Relaxed structures: AlB3P2Sb2

In AlB3P2Sb2, one P atom in 8 was replaced by Si or Se. All runs used one cell of 32 atoms, in which the atoms and the lattice relaxed.

Si substituting for P in AlB3P2Sb2 (Cmm2), 1 in 8, relaxed in r2SCAN (VASP):
32
Lattice="-7.077 -0.0014 5.245 7.077 -0.0014 5.245 0 7.358 5.243" pbc="T T T"
Sb -1.721 0.011 1.427
B -1.767 1.837 2.794
B 1.755 1.845 2.794
P -0.002 1.673 3.877
Al 3.538 0.014 4.957
Al -0.009 3.683 4.973
B -0.003 0.007 5.054
Sb 1.721 0.009 6.672
Sb -5.241 3.67 6.682
Sb -1.836 3.67 6.682
Sb 1.818 3.678 6.676
Sb 5.259 3.678 6.676
Sb 1.685 7.355 6.678
B -1.755 1.844 8.039
B 1.767 1.835 8.039
B -5.29 5.522 8.03
B -1.787 5.522 8.03
B 1.714 5.524 8.018
B 5.363 5.524 8.018
P 0.002 1.671 9.122
P -3.538 2.028 9.132
P 3.538 1.973 9.132
Si 3.538 5.32 9.096
P -3.538 5.355 9.12
P -0.023 5.687 9.1
Al 0.009 3.682 10.218
Al -3.538 7.341 10.248
B 0.003 0.006 10.299
B 3.538 3.627 10.323
B -3.538 3.694 10.308
Sb -1.685 7.353 11.923
P 0.023 5.685 14.345

Si substituting for P in AlB3P2Sb2 (Cmm2), 1 in 8, relaxed in PBEsol (VASP):
32
Lattice="-7.014 -0.0019 5.224 7.014 -0.0019 5.224 0 7.3478 5.2212" pbc="T T T"
Sb -1.715 0.012 1.425
Sb 1.673 -0.001 1.439
B -1.753 1.834 2.79
B 1.741 1.844 2.794
P -0.003 1.655 3.859
Al 3.507 0.006 4.9
Al -0.011 3.679 4.926
B -0.002 0.007 5.035
Sb 1.715 0.01 6.649
Sb -1.673 -0.003 6.663
Sb -5.201 3.666 6.665
Sb -1.813 3.666 6.665
Sb 1.794 3.671 6.655
Sb 5.22 3.671 6.655
B -1.741 1.842 8.018
B 1.753 1.832 8.014
B -5.24 5.517 8.004
B -1.774 5.517 8.004
B 1.691 5.515 7.987
B 5.323 5.515 7.987
Si 3.507 5.286 9.049
P 0.003 1.653 9.083
P -3.507 2.041 9.096
P 3.507 1.984 9.093
P -3.507 5.334 9.081
P -0.026 5.696 9.061
Al 0.011 3.677 10.15
Al -3.507 7.331 10.185
B 0.002 0.005 10.259
B 3.507 3.614 10.294
B -3.507 3.691 10.273
P 0.026 5.694 14.285

Se substituting for P in AlB3P2Sb2 (Cmm2), 1 in 8, relaxed in r2SCAN (VASP):
32
Lattice="-7.4173 -0.088 5.191 7.3661 0.0143 5.118 0.0259 7.2794 5.1016" pbc="T T T"
B -1.887 1.788 2.747
B 1.809 1.827 2.766
P -0.036 1.641 3.789
Al 3.658 0 4.875
Al -0.064 3.664 4.859
B -0.042 0.014 4.971
B -3.821 3.435 5.129
Sb -1.756 7.244 6.446
Sb -1.724 -0.007 6.542
Sb -1.966 3.627 6.506
Sb 1.835 3.592 6.484
Sb 1.755 7.27 6.531
Sb -5.536 3.543 6.608
Sb 5.433 3.689 6.574
B 1.487 5.414 7.839
B -1.843 1.808 7.898
B 1.808 1.777 7.885
B -5.404 5.408 7.903
B -1.913 5.443 7.884
Se 3.333 5.181 8.913
P -0.173 5.596 8.934
P -0.016 1.634 8.963
P -3.711 1.936 8.98
P 3.622 1.892 8.963
P -3.672 5.251 8.951
B -0.005 -0.034 10.146
Al -0.09 3.613 10.117
B -3.735 3.613 10.197
Al -3.704 7.185 10.153
Sb 1.78 7.242 11.606
B -1.241 5.467 12.789
P 0.193 5.59 14.047

Se substituting for P in AlB3P2Sb2 (Cmm2), 1 in 8, relaxed in PBEsol (VASP):
32
Lattice="-7.3625 -0.1006 5.1539 7.3187 0.0189 5.0914 0.0379 7.2574 5.0643" pbc="T T T"
B -1.878 1.777 2.737
B 1.809 1.823 2.769
P -0.035 1.619 3.76
Al -0.068 3.66 4.795
B -0.036 0.009 4.947
B -3.792 3.419 5.09
Sb 1.82 3.571 6.435
Sb -1.731 7.219 6.401
Sb -1.711 -0.006 6.511
Sb -1.945 3.613 6.464
Sb 5.394 3.682 6.549
Sb 1.761 7.246 6.505
Sb -5.496 3.52 6.573
B 1.809 1.765 7.836
B -5.348 5.387 7.848
B -1.894 5.426 7.834
B 1.481 5.386 7.792
B -1.823 1.806 7.86
Se 3.329 5.124 8.831
P -0.001 1.616 8.901
P -3.671 1.936 8.918
P 3.607 1.89 8.899
P -3.633 5.212 8.887
P -0.17 5.59 8.875
Al 3.692 7.241 9.866
Al -0.083 3.603 10.042
B 0.008 -0.031 10.094
B -3.7 3.591 10.135
Al -3.663 7.155 10.07
Sb 1.797 7.212 11.519
B -1.226 5.445 12.723
P 0.226 5.593 13.962
